Hexagonal GaSeF from first principles

GaSeF was built from BiSeF (P63mc) by replacing Bi by Ga.

We optimised the atoms and lattice with plane-wave PBEsol in GPAW, keeping the symmetry. For comparison we relaxed it with the hybrid HSE06 (VASP), the machine-learned potential PET-MAD-S 1.6 and r2SCAN (VASP).

Computing times, on virtual CPUs of a shared Intel Xeon server
Method | k-points | One run
PBEsol (GPAW) | 8×8×3 | 28 s on 2 CPUs
r2SCAN (VASP) | 8×8×3 | not given
TASK (VASP) | 8×8×3 | not given
HSE06 (VASP) | 4×4×2 | not given
HSE12 (VASP) | 4×4×2 | not given
RPA@r2SCAN (VASP) | n/a | not given
PET-MAD-S 1.6 | n/a | under 1 s on 1 CPU
One run is the wall time to compute the 6-atom cell from scratch, at fixed geometry with those k-points, plus any analysis of its bands, orbitals and charges, which differs between methods. Semilocal runs correct the energies, forces and stresses of HSE06 (VASP) and HSE12 (VASP) for a coarse k-mesh, and a single run's time leaves them out. The RPA's time for a cell covers about twenty starts of its program, on the primitive cell and several k-meshes, which count as one run.

The cell's proportions changed by 30% as it relaxed. A machine-learned potential finds that this structure, once disturbed, distorts and gains at least 203 meV per atom. The HSE06 k-mesh is coarse, which can put its gap about 0.05 eV off.

The crystal is hexagonal, P63mc (No. 186), with a = 3.896 Å, c = 7.225 Å. Its sites are F 2a (0, 0, 0.091); Se 2b (1/3, 2/3, 0.338); Ga 2b (2/3, 1/3, 0.494). Ga has 3 F at 2.36 and 4 Se at 2.49 to 2.51 Å.

At 0 K, PBEsol finds it unstable, with imaginary vibration at the zone centre (down to 48i cm⁻¹). The RPA's numerical error is about 5 meV per atom in a crystal with a clear gap and 15 in one without, or at times three times that, so it doesn't resolve smaller differences. In RPA@r2SCAN (VASP), at the PBEsol geometry and so with some strain energy, this crystal's formation energy from the elements is −1.268 eV/atom.

Property | PBEsol | HSE06 | PET-MAD-S 1.6 | r2SCAN
Band gap (eV) | 0.33 | 1.37 | n/a | 0.86
Formation energy (eV/atom) | −1.211 | −1.245 | −1.312 | −1.316
Volume per atom (Å³) | 15.83 | 15.89 | 15.89 | 15.91
Harmonic-mean electron mass (m_e) | 0.035 | 0.086 | n/a | 0.069
Harmonic-mean hole mass (m_e) | 0.09 | 0.21 | n/a | 0.17
Highest TO phonon at Γ (cm⁻¹) | 300 | n/a | 325 | 311

In PBEsol the gap is direct; the valence edge is mainly Se p; the conduction edge is mainly Ga s and Se s. The hybrid HSE12 in the program VASP disagrees on the band gap, giving 1.77 eV.